Relaxed structures: TaSi3C2Ge2

In TaSi3C2Ge2 at 4 GPa, every Ta atom was replaced by Zr or Pb. Each began in the structure of TaSi3C2Ge2, and the atoms and the lattice relaxed at 4 GPa within its symmetry.

ZrSi3C2Ge2 (P3m1), at 4 GPa, relaxed in PBE (GPAW):
{"group": "P3m1", "cell": {"a": 3.102, "c": 14.071}, "sites": [["C", "1b", "1/3", "2/3", 0.8977], ["C", "1c", "2/3", "1/3", 0.7187], ["Ge", "1b", "1/3", "2/3", 0.4597], ["Ge", "1c", "2/3", "1/3", 0.1136], ["Si", "1b", "1/3", "2/3", 0.7631], ["Si", "1c", "2/3", "1/3", 0.5843], ["Si", "1c", "2/3", "1/3", 0.9429], ["Zr", "1b", "1/3", "2/3", 0.27]]}
